Relaxed structures: SrCaMgGa7

In SrCaMgGa7, every Ga atom was replaced by Al, Si or In. Each began in the structure of SrCaMgGa7, and the atoms and the lattice relaxed within its symmetry.

SrCaMgGa7 (P-4m2), relaxed in r2SCAN (VASP):
{"group": "P-4m2", "cell": {"a": 4.344, "c": 22.022}, "sites": [["Ca", "2g", 0, 0.5, 0.8816], ["Ga", "1a", 0, 0, 0], ["Ga", "1b", 0.5, 0.5, 0], ["Ga", "1c", 0.5, 0.5, 0.5], ["Ga", "1d", 0, 0, 0.5], ["Ga", "2f", 0.5, 0.5, 0.2476], ["Ga", "2g", 0, 0.5, 0.0657], ["Ga", "2g", 0, 0.5, 0.1771], ["Ga", "2g", 0, 0.5, 0.5664], ["Ga", "2g", 0, 0.5, 0.6811], ["Mg", "2e", 0, 0, 0.2474], ["Sr", "2g", 0, 0.5, 0.3779]]}

SrCaMgGa7 (P-4m2), relaxed in PBEsol (GPAW):
{"group": "P-4m2", "cell": {"a": 4.338, "c": 22.112}, "sites": [["Ca", "2g", 0, 0.5, 0.8815], ["Ga", "1a", 0, 0, 0], ["Ga", "1b", 0.5, 0.5, 0], ["Ga", "1c", 0.5, 0.5, 0.5], ["Ga", "1d", 0, 0, 0.5], ["Ga", "2f", 0.5, 0.5, 0.2479], ["Ga", "2g", 0, 0.5, 0.066], ["Ga", "2g", 0, 0.5, 0.1772], ["Ga", "2g", 0, 0.5, 0.5665], ["Ga", "2g", 0, 0.5, 0.6805], ["Mg", "2e", 0, 0, 0.2477], ["Sr", "2g", 0, 0.5, 0.3783]]}

SrCaMgAl7 (P-4m2), relaxed in PBEsol (GPAW):
{"group": "P-4m2", "cell": {"a": 4.368, "c": 22.939}, "sites": [["Al", "1a", 0, 0, 0], ["Al", "1b", 0.5, 0.5, 0], ["Al", "1c", 0.5, 0.5, 0.5], ["Al", "1d", 0, 0, 0.5], ["Al", "2f", 0.5, 0.5, 0.2481], ["Al", "2g", 0, 0.5, 0.0668], ["Al", "2g", 0, 0.5, 0.1775], ["Al", "2g", 0, 0.5, 0.5673], ["Al", "2g", 0, 0.5, 0.6805], ["Ca", "2g", 0, 0.5, 0.8799], ["Mg", "2e", 0, 0, 0.2481], ["Sr", "2g", 0, 0.5, 0.3774]]}

SrCaMgSi7 (P-4m2), unstable to distortion according to a learned potential, relaxed in PBEsol (GPAW):
{"group": "P-4m2", "cell": {"a": 4.539, "c": 18.998}, "sites": [["Ca", "2g", 0, 0.5, 0.8834], ["Mg", "2e", 0, 0, 0.2453], ["Si", "1a", 0, 0, 0], ["Si", "1b", 0.5, 0.5, 0], ["Si", "1c", 0.5, 0.5, 0.5], ["Si", "1d", 0, 0, 0.5], ["Si", "2f", 0.5, 0.5, 0.2437], ["Si", "2g", 0, 0.5, 0.0499], ["Si", "2g", 0, 0.5, 0.1779], ["Si", "2g", 0, 0.5, 0.5515], ["Si", "2g", 0, 0.5, 0.6852], ["Sr", "2g", 0, 0.5, 0.3767]]}

SrCaMgIn7 (P-4m2), relaxed in PBEsol (GPAW) (doubtful: two programs disagree under PBEsol):
{"group": "P-4m2", "cell": {"a": 4.678, "c": 24.754}, "sites": [["Ca", "2g", 0, 0.5, 0.8739], ["In", "1a", 0, 0, 0], ["In", "1b", 0.5, 0.5, 0], ["In", "1c", 0.5, 0.5, 0.5], ["In", "1d", 0, 0, 0.5], ["In", "2f", 0.5, 0.5, 0.2489], ["In", "2g", 0, 0.5, 0.0703], ["In", "2g", 0, 0.5, 0.1803], ["In", "2g", 0, 0.5, 0.5703], ["In", "2g", 0, 0.5, 0.682], ["Mg", "2e", 0, 0, 0.249], ["Sr", "2g", 0, 0.5, 0.3749]]}

SrCaMgSi7 (P-4m2), held on the lattice of SrCaMgGa7, relaxed in r2SCAN (VASP):
{"group": "P-4m2", "cell": {"a": 4.344, "c": 22.028}, "sites": [["Ca", "2g", 0, 0.5, 0.8887], ["Mg", "2e", 0, 0, 0.2314], ["Si", "1a", 0, 0, 0], ["Si", "1b", 0.5, 0.5, 0], ["Si", "1c", 0.5, 0.5, 0.5], ["Si", "1d", 0, 0, 0.5], ["Si", "2f", 0.5, 0.5, 0.2308], ["Si", "2g", 0, 0.5, 0.0484], ["Si", "2g", 0, 0.5, 0.1608], ["Si", "2g", 0, 0.5, 0.5499], ["Si", "2g", 0, 0.5, 0.7051], ["Sr", "2g", 0, 0.5, 0.3762]]}

SrCaMgSi7 (P-4m2), held on the lattice of SrCaMgGa7, relaxed in PBEsol (GPAW):
{"group": "P-4m2", "cell": {"a": 4.338, "c": 22.112}, "sites": [["Ca", "2g", 0, 0.5, 0.8854], ["Mg", "2e", 0, 0, 0.2397], ["Si", "1a", 0, 0, 0], ["Si", "1b", 0.5, 0.5, 0], ["Si", "1c", 0.5, 0.5, 0.5], ["Si", "1d", 0, 0, 0.5], ["Si", "2f", 0.5, 0.5, 0.2415], ["Si", "2g", 0, 0.5, 0.0524], ["Si", "2g", 0, 0.5, 0.165], ["Si", "2g", 0, 0.5, 0.5533], ["Si", "2g", 0, 0.5, 0.6885], ["Sr", "2g", 0, 0.5, 0.3785]]}
